Relaxed structures: WTi3Si4

Biaxial strain was applied to WTi3Si4 in the (010) plane. Positive strain is tensile. Indices refer to the conventional cell of the ordered crystal (Pmm2). On the hexagonal axes of the simpler crystal in which Ti and W aren't told apart, (010) is of the type {0001}. The atoms and the rest of the lattice relaxed, so that the only stress is the imposed one.

WTi3Si4 (Pmm2), -1% biaxial strain in the (010) plane, relaxed in PBEsol (ABINIT):
{"group": "Pmm2", "cell": {"a": 2.942, "b": 8.179, "c": 4.766}, "sites": [["Si", "2g", 0, 0.2455, 0.6281], ["Si", "2h", 0.5, 0.2497, 0.1271], ["Ti", "1a", 0, 0, 0.9751], ["Ti", "1b", 0, 0.5, 0.973], ["Ti", "1d", 0.5, 0.5, 0.4754], ["W", "1c", 0.5, 0, 0.4722]]}

WTi3Si4 (Pmm2), -0.5% biaxial strain in the (010) plane, relaxed in PBEsol (ABINIT):
{"group": "Pmm2", "cell": {"a": 2.957, "b": 8.151, "c": 4.79}, "sites": [["Si", "2g", 0, 0.2453, 0.6276], ["Si", "2h", 0.5, 0.2498, 0.1273], ["Ti", "1a", 0, 0, 0.9753], ["Ti", "1b", 0, 0.5, 0.9728], ["Ti", "1d", 0.5, 0.5, 0.4757], ["W", "1c", 0.5, 0, 0.4723]]}

WTi3Si4 (Pmm2), +0.5% biaxial strain in the (010) plane, relaxed in PBEsol (ABINIT):
{"group": "Pmm2", "cell": {"a": 2.987, "b": 8.094, "c": 4.839}, "sites": [["Si", "2g", 0, 0.2448, 0.6268], ["Si", "2h", 0.5, 0.2499, 0.1277], ["Ti", "1a", 0, 0, 0.9758], ["Ti", "1b", 0, 0.5, 0.9725], ["Ti", "1d", 0.5, 0.5, 0.4764], ["W", "1c", 0.5, 0, 0.4725]]}

WTi3Si4 (Pmm2), +1% biaxial strain in the (010) plane, relaxed in PBEsol (ABINIT):
{"group": "Pmm2", "cell": {"a": 3.001, "b": 8.064, "c": 4.863}, "sites": [["Si", "2g", 0, 0.2445, 0.6263], ["Si", "2h", 0.5, 0.2499, 0.1279], ["Ti", "1a", 0, 0, 0.976], ["Ti", "1b", 0, 0.5, 0.9724], ["Ti", "1d", 0.5, 0.5, 0.4767], ["W", "1c", 0.5, 0, 0.4725]]}

WTi3Si4 (Pmm2), +1% biaxial strain in the (010) plane, other dimensions held, relaxed in PBEsol (ABINIT):
{"group": "Pmm2", "cell": {"a": 3.001, "b": 8.124, "c": 4.863}, "sites": [["Si", "2g", 0, 0.2443, 0.6264], ["Si", "2h", 0.5, 0.2497, 0.1283], ["Ti", "1a", 0, 0, 0.9757], ["Ti", "1b", 0, 0.5, 0.9721], ["Ti", "1d", 0.5, 0.5, 0.4764], ["W", "1c", 0.5, 0, 0.4723]]}
